Relaxed structures: Co3PtCu4

Biaxial strain was applied to Co3PtCu4 in the (001) plane. Positive strain is tensile. Indices refer to the conventional cell of the ordered crystal (P2/m). The atoms and the rest of the lattice relaxed, so that the only stress is the imposed one.

Co3PtCu4 (P2/m), spin-polarized, relaxed in PBEsol (VASP):
{"group": "P2/m", "cell": {"a": 5.161, "b": 2.574, "c": 6.977, "beta": 90.52}, "sites": [["Co", "1d", 0.5, 0, 0], ["Co", "2n", 0.2633, 0.5, 0.7531], ["Cu", "1c", 0, 0, 0.5], ["Cu", "1g", 0.5, 0, 0.5], ["Cu", "2n", 0.2551, 0.5, 0.2587], ["Pt", "1a", 0, 0, 0]]}

Co3PtCu4 (P2/m), -1.6% biaxial strain in the (001) plane, spin-polarized, relaxed in r2SCAN (VASP):
{"group": "P2/m", "cell": {"a": 5.199, "b": 2.579, "c": 7.094, "beta": 90.94}, "sites": [["Co", "1d", 0.5, 0, 0], ["Co", "2n", 0.2604, 0.5, 0.7519], ["Cu", "1c", 0, 0, 0.5], ["Cu", "1g", 0.5, 0, 0.5], ["Cu", "2n", 0.2551, 0.5, 0.2607], ["Pt", "1a", 0, 0, 0]]}

Co3PtCu4 (P2/m), -1.6% biaxial strain in the (001) plane, spin-polarized, relaxed in PBEsol (VASP):
{"group": "P2/m", "cell": {"a": 5.079, "b": 2.533, "c": 7.137, "beta": 90.5}, "sites": [["Co", "1d", 0.5, 0, 0], ["Co", "2n", 0.2622, 0.5, 0.7531], ["Cu", "1c", 0, 0, 0.5], ["Cu", "1g", 0.5, 0, 0.5], ["Cu", "2n", 0.2541, 0.5, 0.2582], ["Pt", "1a", 0, 0, 0]]}

Co3PtCu4 (P2/m), -0.8% biaxial strain in the (001) plane, spin-polarized, relaxed in r2SCAN (VASP):
{"group": "P2/m", "cell": {"a": 5.241, "b": 2.6, "c": 7.009, "beta": 90.89}, "sites": [["Co", "1d", 0.5, 0, 0], ["Co", "2n", 0.2611, 0.5, 0.7519], ["Cu", "1c", 0, 0, 0.5], ["Cu", "1g", 0.5, 0, 0.5], ["Cu", "2n", 0.2552, 0.5, 0.2611], ["Pt", "1a", 0, 0, 0]]}

Co3PtCu4 (P2/m), -0.8% biaxial strain in the (001) plane, spin-polarized, relaxed in PBEsol (VASP):
{"group": "P2/m", "cell": {"a": 5.12, "b": 2.554, "c": 7.058, "beta": 90.51}, "sites": [["Co", "1d", 0.5, 0, 0], ["Co", "2n", 0.2627, 0.5, 0.7531], ["Cu", "1c", 0, 0, 0.5], ["Cu", "1g", 0.5, 0, 0.5], ["Cu", "2n", 0.2545, 0.5, 0.2584], ["Pt", "1a", 0, 0, 0]]}

Co3PtCu4 (P2/m), +0.8% biaxial strain in the (001) plane, spin-polarized, relaxed in r2SCAN (VASP):
{"group": "P2/m", "cell": {"a": 5.325, "b": 2.642, "c": 6.829, "beta": 90.83}, "sites": [["Co", "1d", 0.5, 0, 0], ["Co", "2n", 0.2624, 0.5, 0.7518], ["Cu", "1c", 0, 0, 0.5], ["Cu", "1g", 0.5, 0, 0.5], ["Cu", "2n", 0.2559, 0.5, 0.2614], ["Pt", "1a", 0, 0, 0]]}

Co3PtCu4 (P2/m), +0.8% biaxial strain in the (001) plane, spin-polarized, relaxed in PBEsol (VASP):
{"group": "P2/m", "cell": {"a": 5.203, "b": 2.595, "c": 6.894, "beta": 90.54}, "sites": [["Co", "1d", 0.5, 0, 0], ["Co", "2n", 0.2638, 0.5, 0.7531], ["Cu", "1c", 0, 0, 0.5], ["Cu", "1g", 0.5, 0, 0.5], ["Cu", "2n", 0.2556, 0.5, 0.259], ["Pt", "1a", 0, 0, 0]]}

Co3PtCu4 (P2/m), +1.6% biaxial strain in the (001) plane, spin-polarized, relaxed in r2SCAN (VASP):
{"group": "P2/m", "cell": {"a": 5.368, "b": 2.663, "c": 6.74, "beta": 90.81}, "sites": [["Co", "1d", 0.5, 0, 0], ["Co", "2n", 0.2631, 0.5, 0.7519], ["Cu", "1c", 0, 0, 0.5], ["Cu", "1g", 0.5, 0, 0.5], ["Cu", "2n", 0.2563, 0.5, 0.2615], ["Pt", "1a", 0, 0, 0]]}

Co3PtCu4 (P2/m), +1.6% biaxial strain in the (001) plane, spin-polarized, relaxed in PBEsol (VASP):
{"group": "P2/m", "cell": {"a": 5.244, "b": 2.615, "c": 6.81, "beta": 90.55}, "sites": [["Co", "1d", 0.5, 0, 0], ["Co", "2n", 0.2643, 0.5, 0.7531], ["Cu", "1c", 0, 0, 0.5], ["Cu", "1g", 0.5, 0, 0.5], ["Cu", "2n", 0.2563, 0.5, 0.2594], ["Pt", "1a", 0, 0, 0]]}

Co3PtCu4 (P2/m), +1.6% biaxial strain in the (001) plane, other dimensions held, spin-polarized, relaxed in r2SCAN (VASP):
{"group": "P2/m", "cell": {"a": 5.368, "b": 2.663, "c": 6.919, "beta": 90.87}, "sites": [["Co", "1d", 0.5, 0, 0], ["Co", "2n", 0.2624, 0.5, 0.7531], ["Cu", "1c", 0, 0, 0.5], ["Cu", "1g", 0.5, 0, 0.5], ["Cu", "2n", 0.2555, 0.5, 0.261], ["Pt", "1a", 0, 0, 0]]}

Co3PtCu4 (P2/m), +1.6% biaxial strain in the (001) plane, other dimensions held, spin-polarized, relaxed in PBEsol (VASP):
{"group": "P2/m", "cell": {"a": 5.244, "b": 2.615, "c": 6.977, "beta": 90.53}, "sites": [["Co", "1d", 0.5, 0, 0], ["Co", "2n", 0.2641, 0.5, 0.7546], ["Cu", "1c", 0, 0, 0.5], ["Cu", "1g", 0.5, 0, 0.5], ["Cu", "2n", 0.2554, 0.5, 0.2583], ["Pt", "1a", 0, 0, 0]]}
